Relaxed structures: MgVGe

Hydrostatic pressure was applied to MgVGe. The atoms and the lattice relaxed at each pressure.

MgVGe (P4/nmm), relaxed in vdW-DF3-opt1 (Quantum ESPRESSO):
{"group": "P4/nmm", "origin": 2, "cell": {"a": 3.799, "c": 6.768}, "sites": [["Ge", "2c", 0.25, 0.25, 0.2525], ["Mg", "2c", 0.25, 0.25, 0.6578], ["V", "2a", 0.25, 0.75, 0]]}

MgVGe (P4/nmm), relaxed in r2SCAN+SOC (our DFT code):
{"group": "P4/nmm", "origin": 2, "cell": {"a": 3.828, "c": 6.803}, "sites": [["Ge", "2c", 0.25, 0.25, 0.2524], ["Mg", "2c", 0.25, 0.25, 0.6592], ["V", "2a", 0.25, 0.75, 0]]}

MgVGe (P4/nmm), relaxed in HSEsol (our DFT code):
{"group": "P4/nmm", "origin": 2, "cell": {"a": 3.786, "c": 6.761}, "sites": [["Ge", "2c", 0.25, 0.25, 0.2498], ["Mg", "2c", 0.25, 0.25, 0.659], ["V", "2a", 0.25, 0.75, 0]]}

MgVGe (P4/nmm), at 2 GPa, relaxed in r2SCAN (our DFT code):
{"group": "P4/nmm", "origin": 2, "cell": {"a": 3.801, "c": 6.764}, "sites": [["Ge", "2c", 0.25, 0.25, 0.2539], ["Mg", "2c", 0.25, 0.25, 0.6586], ["V", "2a", 0.25, 0.75, 0]]}

MgVGe (P4/nmm), at 2 GPa, relaxed in PBEsol (our DFT code):
{"group": "P4/nmm", "origin": 2, "cell": {"a": 3.779, "c": 6.746}, "sites": [["Ge", "2c", 0.25, 0.25, 0.2532], ["Mg", "2c", 0.25, 0.25, 0.6575], ["V", "2a", 0.25, 0.75, 0]]}

MgVGe (P4/nmm), at 2 GPa, relaxed in vdW-DF3-opt1 (Quantum ESPRESSO):
{"group": "P4/nmm", "origin": 2, "cell": {"a": 3.773, "c": 6.728}, "sites": [["Ge", "2c", 0.25, 0.25, 0.2541], ["Mg", "2c", 0.25, 0.25, 0.6573], ["V", "2a", 0.25, 0.75, 0]]}

MgVGe (P4/nmm), at 2 GPa, relaxed in LDA (VASP):
{"group": "P4/nmm", "origin": 2, "cell": {"a": 3.74, "c": 6.685}, "sites": [["Ge", "2c", 0.25, 0.25, 0.2543], ["Mg", "2c", 0.25, 0.25, 0.6575], ["V", "2a", 0.25, 0.75, 0]]}

MgVGe (P4/nmm), at 2 GPa, relaxed in r2SCAN+SOC (our DFT code):
{"group": "P4/nmm", "origin": 2, "cell": {"a": 3.802, "c": 6.763}, "sites": [["Ge", "2c", 0.25, 0.25, 0.2539], ["Mg", "2c", 0.25, 0.25, 0.6586], ["V", "2a", 0.25, 0.75, 0]]}

MgVGe (P4/nmm), at 2 GPa, relaxed in HSE06 (our DFT code):
{"group": "P4/nmm", "origin": 2, "cell": {"a": 3.791, "c": 6.763}, "sites": [["Ge", "2c", 0.25, 0.25, 0.252], ["Mg", "2c", 0.25, 0.25, 0.6586], ["V", "2a", 0.25, 0.75, 0]]}

MgVGe (P4/nmm), at 2 GPa, relaxed in HSEsol (our DFT code):
{"group": "P4/nmm", "origin": 2, "cell": {"a": 3.762, "c": 6.722}, "sites": [["Ge", "2c", 0.25, 0.25, 0.2515], ["Mg", "2c", 0.25, 0.25, 0.6584], ["V", "2a", 0.25, 0.75, 0]]}

MgVGe (P4/nmm), at 4 GPa, relaxed in r2SCAN (our DFT code):
{"group": "P4/nmm", "origin": 2, "cell": {"a": 3.777, "c": 6.728}, "sites": [["Ge", "2c", 0.25, 0.25, 0.2553], ["Mg", "2c", 0.25, 0.25, 0.6582], ["V", "2a", 0.25, 0.75, 0]]}

MgVGe (P4/nmm), at 4 GPa, relaxed in PBEsol (our DFT code):
{"group": "P4/nmm", "origin": 2, "cell": {"a": 3.755, "c": 6.709}, "sites": [["Ge", "2c", 0.25, 0.25, 0.2547], ["Mg", "2c", 0.25, 0.25, 0.6571], ["V", "2a", 0.25, 0.75, 0]]}

MgVGe (P4/nmm), at 4 GPa, relaxed in vdW-DF3-opt1 (Quantum ESPRESSO):
{"group": "P4/nmm", "origin": 2, "cell": {"a": 3.749, "c": 6.693}, "sites": [["Ge", "2c", 0.25, 0.25, 0.2556], ["Mg", "2c", 0.25, 0.25, 0.6569], ["V", "2a", 0.25, 0.75, 0]]}

MgVGe (P4/nmm), at 4 GPa, relaxed in LDA (VASP):
{"group": "P4/nmm", "origin": 2, "cell": {"a": 3.717, "c": 6.653}, "sites": [["Ge", "2c", 0.25, 0.25, 0.2557], ["Mg", "2c", 0.25, 0.25, 0.657], ["V", "2a", 0.25, 0.75, 0]]}

MgVGe (P4/nmm), at 4 GPa, relaxed in r2SCAN+SOC (our DFT code):
{"group": "P4/nmm", "origin": 2, "cell": {"a": 3.777, "c": 6.727}, "sites": [["Ge", "2c", 0.25, 0.25, 0.2553], ["Mg", "2c", 0.25, 0.25, 0.6582], ["V", "2a", 0.25, 0.75, 0]]}

MgVGe (P4/nmm), at 4 GPa, relaxed in HSE06 (our DFT code):
{"group": "P4/nmm", "origin": 2, "cell": {"a": 3.768, "c": 6.726}, "sites": [["Ge", "2c", 0.25, 0.25, 0.2536], ["Mg", "2c", 0.25, 0.25, 0.6581], ["V", "2a", 0.25, 0.75, 0]]}

MgVGe (P4/nmm), at 4 GPa, relaxed in HSEsol (our DFT code):
{"group": "P4/nmm", "origin": 2, "cell": {"a": 3.739, "c": 6.688}, "sites": [["Ge", "2c", 0.25, 0.25, 0.2531], ["Mg", "2c", 0.25, 0.25, 0.6579], ["V", "2a", 0.25, 0.75, 0]]}

MgVGe (P4/nmm), at 6 GPa, relaxed in r2SCAN (our DFT code):
{"group": "P4/nmm", "origin": 2, "cell": {"a": 3.754, "c": 6.695}, "sites": [["Ge", "2c", 0.25, 0.25, 0.2566], ["Mg", "2c", 0.25, 0.25, 0.6578], ["V", "2a", 0.25, 0.75, 0]]}

MgVGe (P4/nmm), at 6 GPa, relaxed in PBEsol (our DFT code):
{"group": "P4/nmm", "origin": 2, "cell": {"a": 3.732, "c": 6.677}, "sites": [["Ge", "2c", 0.25, 0.25, 0.2561], ["Mg", "2c", 0.25, 0.25, 0.6567], ["V", "2a", 0.25, 0.75, 0]]}

MgVGe (P4/nmm), at 6 GPa, relaxed in vdW-DF3-opt1 (Quantum ESPRESSO):
{"group": "P4/nmm", "origin": 2, "cell": {"a": 3.726, "c": 6.662}, "sites": [["Ge", "2c", 0.25, 0.25, 0.2569], ["Mg", "2c", 0.25, 0.25, 0.6565], ["V", "2a", 0.25, 0.75, 0]]}

MgVGe (P4/nmm), at 6 GPa, relaxed in LDA (VASP):
{"group": "P4/nmm", "origin": 2, "cell": {"a": 3.695, "c": 6.623}, "sites": [["Ge", "2c", 0.25, 0.25, 0.257], ["Mg", "2c", 0.25, 0.25, 0.6567], ["V", "2a", 0.25, 0.75, 0]]}

MgVGe (P4/nmm), at 6 GPa, relaxed in r2SCAN+SOC (our DFT code):
{"group": "P4/nmm", "origin": 2, "cell": {"a": 3.755, "c": 6.694}, "sites": [["Ge", "2c", 0.25, 0.25, 0.2566], ["Mg", "2c", 0.25, 0.25, 0.6578], ["V", "2a", 0.25, 0.75, 0]]}

MgVGe (P4/nmm), at 6 GPa, relaxed in HSE06 (our DFT code):
{"group": "P4/nmm", "origin": 2, "cell": {"a": 3.745, "c": 6.695}, "sites": [["Ge", "2c", 0.25, 0.25, 0.2551], ["Mg", "2c", 0.25, 0.25, 0.6577], ["V", "2a", 0.25, 0.75, 0]]}

MgVGe (P4/nmm), at 6 GPa, relaxed in HSEsol (our DFT code):
{"group": "P4/nmm", "origin": 2, "cell": {"a": 3.717, "c": 6.658}, "sites": [["Ge", "2c", 0.25, 0.25, 0.2547], ["Mg", "2c", 0.25, 0.25, 0.6574], ["V", "2a", 0.25, 0.75, 0]]}
